Relaxed structures: TaFePd14

One point defect at a time was put into TaFePd14: Fe-on-Pd antisite (site 4 of 5); Pd vacancy (site 5 of 5). The perfect cell has 32 atoms. Its lattice was held, and the atoms relaxed.

TaFePd14 (P4/mmm), spin-polarized, relaxed in PBEsol:
{"group": "P4/mmm", "cell": {"a": 5.491, "c": 7.715}, "sites": [["Fe", "1c", 0.5, 0.5, 0], ["Pd", "1b", 0, 0, 0.5], ["Pd", "1d", 0.5, 0.5, 0.5], ["Pd", "2e", 0, 0.5, 0.5], ["Pd", "2f", 0, 0.5, 0], ["Pd", "8r", 0.2501, 0.2501, 0.2428], ["Ta", "1a", 0, 0, 0]]}

A neutral Fe-on-Pd antisite (site 4 of 5) in TaFePd14 (P4/mmm), 32-atom cell, spin-polarized, relaxed in PBEsol:
{"group": "Fmmm", "cell": {"a": 10.981, "b": 10.981, "c": 15.429}, "sites": [["Fe", "4a", 0, 0, 0], ["Fe", "8h", 0, 0.2491, 0.5], ["Pd", "4b", 0, 0, 0.5], ["Pd", "8c", 0, 0.25, 0.25], ["Pd", "8d", 0.25, 0, 0.25], ["Pd", "8e", 0.25, 0.25, 0], ["Pd", "8f", 0.25, 0.25, 0.25], ["Pd", "8i", 0, 0, 0.2495], ["Pd", "32p", 0.1225, 0.1234, 0.1185], ["Pd", "32p", 0.1255, 0.1256, 0.3781], ["Ta", "8g", 0.2481, 0, 0.5]]}

A neutral Pd vacancy (site 5 of 5) in TaFePd14 (P4/mmm), 32-atom cell, spin-polarized, relaxed in PBEsol:
31
Lattice="-5.4906 5.4906 0 -5.4906 -5.4906 0 5.4906 0 7.7146" pbc="T T T"
Pd -5.412 -2.821 0.037
Fe -2.741 -2.741 0.003
Ta -5.489 0.001 0.01
Pd -2.754 0.005 0.012
Pd -8.312 0.079 0.037
Pd -5.486 2.737 0.012
Fe -2.742 2.749 0.012
Pd -6.869 -1.379 1.825
Pd -4.11 -1.422 1.876
Pd -1.379 -1.379 1.877
Pd -6.913 1.381 1.876
Pd -4.117 1.374 1.883
Pd -1.308 1.353 1.876
Pd -4.137 4.183 1.876
Pd -2.768 -5.473 3.828
Pd -5.473 -2.768 3.828
Pd -2.764 -2.764 3.839
Pd -5.504 -0.013 3.839
Pd 0.01 0.01 3.85
Pd -2.729 2.761 3.84
Pd -0.009 -2.737 3.851
Pd -2.737 -0.009 3.851
Pd -1.375 -4.107 5.847
Pd -4.107 -1.375 5.847
Pd 1.368 -1.375 5.849
Pd -4.117 1.374 5.807
Pd -1.375 1.368 5.849
Pd 1.372 1.372 5.833
Pd -1.364 4.127 5.85
Pd -1.374 -1.374 5.884
Ta -0.002 5.488 7.711
